Relaxed structures: GaN

Hydrostatic pressure was applied to GaN. The atoms and the lattice relaxed at each pressure.

GaN (P63mc), at 3 GPa, relaxed in PBE (VASP):
{"group": "P6_3mc", "cell": {"a": 3.201, "c": 5.215}, "sites": [["Ga", "2b", "1/3", "2/3", 0.9992], ["N", "2b", "1/3", "2/3", 0.3758]]}

GaN (P63mc), at 6 GPa, relaxed in PBE (VASP):
{"group": "P6_3mc", "cell": {"a": 3.184, "c": 5.187}, "sites": [["Ga", "2b", "1/3", "2/3", 0.9992], ["N", "2b", "1/3", "2/3", 0.3758]]}

GaN (P63mc), at 9 GPa, relaxed in PBE (VASP):
{"group": "P6_3mc", "cell": {"a": 3.168, "c": 5.162}, "sites": [["Ga", "2b", "1/3", "2/3", 0.9992], ["N", "2b", "1/3", "2/3", 0.3758]]}
